CrNb2CN2 (Imm2)

The starting structure is that of NbN (Fm-3m), with 1/3 of the Nb replaced by Cr and 1/3 of the N replaced by C in one ordered arrangement.

We optimised the atoms and lattice with plane-wave r2SCAN in VASP, keeping the symmetry. For comparison we relaxed it with PBEsol (Quantum ESPRESSO) and the machine-learned potential SevenNet-0.

Computing times, on virtual CPUs of a shared Intel Xeon server
Method | k-points | One run
r2SCAN (VASP) | 12×12×12 | not given
r2SCAN (GPAW) | 12×12×12 | 23 min on 8 CPUs
PBEsol (Quantum ESPRESSO) | 12×12×12 | not given
SevenNet-0 | n/a | under 1 s on 1 CPU
One run is the wall time to compute the 6-atom cell from scratch, at fixed geometry with those k-points, plus any analysis of its bands, orbitals and charges, which differs between methods.

r2SCAN tends to overstate a metal's moments. The formation energy's elemental references include diamond-cubic C. The density of states is a broadened average over interpolated bands, and can be 20% or more from the value at the Fermi level itself. Bulk CrNb2CN2 was computed with parallel spins. At its relaxed geometry under PBEsol, one antiparallel start ends about 125 meV per magnetic atom higher, and no other order was tried. That test may not hold for r2SCAN, which finds much larger moments.

data_CrNb2CN2
_symmetry_space_group_name_H-M 'Imm2'
_symmetry_Int_Tables_number 44
_cell_length_a 3.087
_cell_length_b 4.358
_cell_length_c 9.25
_cell_angle_alpha 90
_cell_angle_beta 90
_cell_angle_gamma 90
loop_
_atom_site_label
_atom_site_fract_x
_atom_site_fract_y
_atom_site_fract_z
C1 0 0 0.3255
N1 0 0 0.0088
N2 0 0 0.6648
Cr1 0.5 0 0.1744
Nb1 0.5 0 0.4947
Nb2 0 0.5 0.3318

Property | Method and value
Formation energy (eV/atom) | r2SCAN gives −0.851, PBEsol gives −0.796, SevenNet-0 gives −0.633
Spin moment per atom (μB) | r2SCAN gives 0.39, PBEsol gives 0.30
Volume per atom (Å³) | r2SCAN gives 10.37, PBEsol gives 10.03, SevenNet-0 gives 10.55
Density of states at E_F (states/eV per atom) | r2SCAN gives 0.42, PBEsol gives 0.46

It has no band gap in r2SCAN, and the states at the Fermi level are mainly Nb d and Cr d.

At 0 K, SevenNet-0 finds it unstable against strain.